LuVS6 (Pm)

The starting structure is that of HfS3 (P2_1/m), with Hf replaced by equal parts of Lu and V in one ordered arrangement.

How was it computed?
PBE+D3(BJ): plane-wave DFT (GPAW), gave the structure

Computing times, on virtual CPUs of a shared server
Method | k-points | One run
PBE+D3(BJ) (GPAW) | 8×12×5 | 2.6 min on 8 CPUs
One run is the wall time to compute the 8-atom cell from scratch, at fixed geometry with those k-points, plus any analysis of its bands, orbitals and charges, which differs between methods.

The density of states is a broadened average over interpolated bands, and can be 20% or more from the value at the Fermi level itself. The formation energy's elemental references include the S8 molecule. The k-mesh alone can make changes of about 3% in the density of states, so its trend here is hardly resolved.

What does the calculation predict?
Property | PBE+D3(BJ)
Formation energy (eV/atom) | −0.982
Volume per atom (Å³) | 18.86
Density of states at E_F (states/eV per atom) | 0.29

It has no band gap in PBE+D3(BJ), and the states at the Fermi level are mainly V d and S p.

Where are the atoms?
The crystal is monoclinic (Pm). Its primitive cell in fractional coordinates:
a, b, c = 4.994, 3.369, 9.034 Å; α, β, γ = 90°, 96.87°, 90°
S 0.8713 0.5 0.1725
S 0.144 0 0.8649
S 0.226 0 0.4246
S 0.7509 0.5 0.5311
S 0.5515 0 0.8405
S 0.4698 0.5 0.179
V 0.7104 0 0.3389
Lu 0.2761 0.5 0.6484